Relaxed structures: Ge7Si

In Ge7Si, one Ge atom in 28 (site 3 of 7) was replaced by Al, P or As. All runs used one cell of 32 atoms, in which the atoms and the lattice relaxed.

Al substituting for Ge (site 3 of 7) in Ge7Si (R3m), 1 in 28, relaxed in r2SCAN (VASP):
{"group": "R3m", "cell": {"a": 7.973, "c": 39.204}, "sites": [["Al", "3a", 0, 0, 0.751], ["Ge", "3a", 0, 0, 0], ["Ge", "3a", 0, 0, 0.0627], ["Ge", "3a", 0, 0, 0.2489], ["Ge", "3a", 0, 0, 0.3111], ["Ge", "3a", 0, 0, 0.501], ["Ge", "3a", 0, 0, 0.8132], ["Ge", "9b", 0.0005, 0.5002, 0.3118], ["Ge", "9b", 0.0007, 0.5003, 0.8129], ["Ge", "9b", 0.0014, 0.5007, 0.5015], ["Ge", "9b", 0.0024, 0.5012, 0], ["Ge", "9b", 0.1667, 0.3335, 0.5823], ["Ge", "9b", 0.1678, 0.3356, 0.3955], ["Ge", "9b", 0.1684, 0.3369, 0.0834], ["Si", "3a", 0, 0, 0.5624], ["Si", "9b", 0.1672, 0.3344, 0.8959]]}

Al substituting for Ge (site 3 of 7) in Ge7Si (R3m), 1 in 28, relaxed in PBEsol (GPAW):
{"group": "R3m", "cell": {"a": 7.991, "c": 39.284}, "sites": [["Al", "3a", 0, 0, 0.7489], ["Ge", "3a", 0, 0, 0.1889], ["Ge", "3a", 0, 0, 0.2511], ["Ge", "3a", 0, 0, 0.4372], ["Ge", "3a", 0, 0, 0.4999], ["Ge", "3a", 0, 0, 0.6867], ["Ge", "3a", 0, 0, 0.9991], ["Ge", "9b", 0.0001, 0.5, 0.251], ["Ge", "9b", 0.0024, 0.5012, 0.4378], ["Ge", "9b", 0.0035, 0.5018, 0.7499], ["Ge", "9b", 0.1669, 0.3338, 0.5215], ["Ge", "9b", 0.1671, 0.3341, 0.0205], ["Ge", "9b", 0.1673, 0.3346, 0.3319], ["Ge", "9b", 0.1679, 0.3357, 0.8334], ["Si", "3a", 0, 0, 0.9376], ["Si", "9b", 0.0011, 0.5006, 0.9374]]}

P substituting for Ge (site 3 of 7) in Ge7Si (R3m), 1 in 28, relaxed in r2SCAN (VASP):
{"group": "R3m", "cell": {"a": 7.994, "c": 39.037}, "sites": [["Ge", "3a", 0, 0, 0.0005], ["Ge", "3a", 0, 0, 0.1879], ["Ge", "3a", 0, 0, 0.4988], ["Ge", "3a", 0, 0, 0.6873], ["Ge", "3a", 0, 0, 0.7514], ["Ge", "3a", 0, 0, 0.9377], ["Ge", "9b", 0.0001, 0.5001, 0.7514], ["Ge", "9b", 0.0003, 0.5002, 0.1865], ["Ge", "9b", 0.0004, 0.5002, 0.4993], ["Ge", "9b", 0.0004, 0.5002, 0.6883], ["Ge", "9b", 0.0018, 0.5009, 0.9371], ["Ge", "9b", 0.0026, 0.5013, 0.0003], ["Ge", "9b", 0.168, 0.3361, 0.5825], ["P", "3a", 0, 0, 0.2497], ["Si", "3a", 0, 0, 0.4374], ["Si", "9b", 0.1672, 0.3344, 0.771]]}

P substituting for Ge (site 3 of 7) in Ge7Si (R3m), 1 in 28, relaxed in PBEsol (GPAW):
{"group": "R3m", "cell": {"a": 8.013, "c": 39.102}, "sites": [["Ge", "3a", 0, 0, 0.0623], ["Ge", "3a", 0, 0, 0.2487], ["Ge", "3a", 0, 0, 0.3128], ["Ge", "3a", 0, 0, 0.5012], ["Ge", "3a", 0, 0, 0.8121], ["Ge", "3a", 0, 0, 0.9995], ["Ge", "9b", 0.0029, 0.5014, 0.7508], ["Ge", "9b", 0.1667, 0.3335, 0.5819], ["Ge", "9b", 0.1669, 0.3337, 0.834], ["Ge", "9b", 0.1669, 0.3338, 0.1468], ["Ge", "9b", 0.1669, 0.3339, 0.645], ["Ge", "9b", 0.1676, 0.3352, 0.3962], ["Ge", "9b", 0.1681, 0.3362, 0.333], ["P", "3a", 0, 0, 0.7502], ["Si", "3a", 0, 0, 0.5627], ["Si", "9b", 0.001, 0.5005, 0.5624]]}

As substituting for Ge (site 3 of 7) in Ge7Si (R3m), 1 in 28, relaxed in r2SCAN (VASP):
{"group": "R3m", "cell": {"a": 8.012, "c": 39.171}, "sites": [["As", "3a", 0, 0, 0.2502], ["Ge", "3a", 0, 0, 0.0013], ["Ge", "3a", 0, 0, 0.3141], ["Ge", "3a", 0, 0, 0.4994], ["Ge", "3a", 0, 0, 0.5621], ["Ge", "3a", 0, 0, 0.7486], ["Ge", "3a", 0, 0, 0.812], ["Ge", "9b", 0.0028, 0.5014, 0.2508], ["Ge", "9b", 0.007, 0.5035, 0.5621], ["Ge", "9b", 0.1667, 0.3334, 0.082], ["Ge", "9b", 0.1669, 0.3338, 0.1451], ["Ge", "9b", 0.167, 0.334, 0.6468], ["Ge", "9b", 0.1671, 0.3342, 0.8326], ["Ge", "9b", 0.1675, 0.335, 0.3345], ["Si", "3a", 0, 0, 0.0627], ["Si", "9b", 0.0004, 0.5002, 0.0625]]}

As substituting for Ge (site 3 of 7) in Ge7Si (R3m), 1 in 28, relaxed in PBEsol (GPAW):
{"group": "R3m", "cell": {"a": 8.032, "c": 39.228}, "sites": [["As", "3a", 0, 0, 0.7502], ["Ge", "3a", 0, 0, 0.0621], ["Ge", "3a", 0, 0, 0.2487], ["Ge", "3a", 0, 0, 0.3121], ["Ge", "3a", 0, 0, 0.5013], ["Ge", "3a", 0, 0, 0.8142], ["Ge", "3a", 0, 0, 0.9994], ["Ge", "9b", 0.0031, 0.5015, 0.7508], ["Ge", "9b", 0.0068, 0.5034, 0.0621], ["Ge", "9b", 0.1667, 0.3334, 0.582], ["Ge", "9b", 0.167, 0.3339, 0.645], ["Ge", "9b", 0.1671, 0.3341, 0.1469], ["Ge", "9b", 0.1673, 0.3345, 0.3326], ["Ge", "9b", 0.1676, 0.3352, 0.8344], ["Si", "3a", 0, 0, 0.5627], ["Si", "9b", 0.0005, 0.5002, 0.5626]]}
